Relaxed structures: Mg2Sc6O

In Mg2Sc6O, every O atom was replaced by C or N. Each began in the structure of Mg2Sc6O, and the atoms and the lattice relaxed within its symmetry.

Mg2Sc6O (Fm-3m), relaxed in MS1 (VASP):
{"group": "Fm-3m", "cell": {"a": 9.16}, "sites": [["Mg", "8c", 0.25, 0.25, 0.25], ["O", "4a", 0, 0, 0], ["Sc", "24e", 0, 0, 0.245]]}

Mg2Sc6O (Fm-3m), relaxed in optB88-vdW (SIESTA):
{"group": "Fm-3m", "cell": {"a": 9.052}, "sites": [["Mg", "8c", 0.25, 0.25, 0.25], ["O", "4a", 0, 0, 0], ["Sc", "24e", 0, 0, 0.2466]]}

Mg2Sc6C (Fm-3m), relaxed in LDA (Quantum ESPRESSO):
{"group": "Fm-3m", "cell": {"a": 9.024}, "sites": [["C", "4a", 0, 0, 0], ["Mg", "8c", 0.25, 0.25, 0.25], ["Sc", "24e", 0, 0, 0.2448]]}

Mg2Sc6C (Fm-3m), relaxed in MS1 (VASP):
{"group": "Fm-3m", "cell": {"a": 9.287}, "sites": [["C", "4a", 0, 0, 0], ["Mg", "8c", 0.25, 0.25, 0.25], ["Sc", "24e", 0, 0, 0.2447]]}

Mg2Sc6N (Fm-3m), relaxed in LDA (Quantum ESPRESSO):
{"group": "Fm-3m", "cell": {"a": 8.927}, "sites": [["Mg", "8c", 0.25, 0.25, 0.25], ["N", "4a", 0, 0, 0], ["Sc", "24e", 0, 0, 0.2432]]}

Mg2Sc6N (Fm-3m), relaxed in MS1 (VASP):
{"group": "Fm-3m", "cell": {"a": 9.178}, "sites": [["Mg", "8c", 0.25, 0.25, 0.25], ["N", "4a", 0, 0, 0], ["Sc", "24e", 0, 0, 0.2434]]}

Mg2Sc6N (Fm-3m), relaxed in optB88-vdW (SIESTA):
{"group": "Fm-3m", "cell": {"a": 9.093}, "sites": [["Mg", "8c", 0.25, 0.25, 0.25], ["N", "4a", 0, 0, 0], ["Sc", "24e", 0, 0, 0.2442]]}

Mg2Sc6C (Fm-3m), held on the lattice of Mg2Sc6O, relaxed in r2SCAN (VASP):
{"group": "Fm-3m", "cell": {"a": 9.106}, "sites": [["C", "4a", 0, 0, 0], ["Mg", "8c", 0.25, 0.25, 0.25], ["Sc", "24e", 0, 0, 0.2456]]}

Mg2Sc6C (Fm-3m), held on the lattice of Mg2Sc6O, relaxed in PBEsol (VASP):
{"group": "Fm-3m", "cell": {"a": 9.008}, "sites": [["C", "4a", 0, 0, 0], ["Mg", "8c", 0.25, 0.25, 0.25], ["Sc", "24e", 0, 0, 0.2458]]}

Mg2Sc6C (Fm-3m), held on the lattice of Mg2Sc6O, relaxed in LDA (Quantum ESPRESSO):
{"group": "Fm-3m", "cell": {"a": 8.878}, "sites": [["C", "4a", 0, 0, 0], ["Mg", "8c", 0.25, 0.25, 0.25], ["Sc", "24e", 0, 0, 0.2465]]}

Mg2Sc6C (Fm-3m), held on the lattice of Mg2Sc6O, relaxed in MS1 (VASP):
{"group": "Fm-3m", "cell": {"a": 9.16}, "sites": [["C", "4a", 0, 0, 0], ["Mg", "8c", 0.25, 0.25, 0.25], ["Sc", "24e", 0, 0, 0.2459]]}
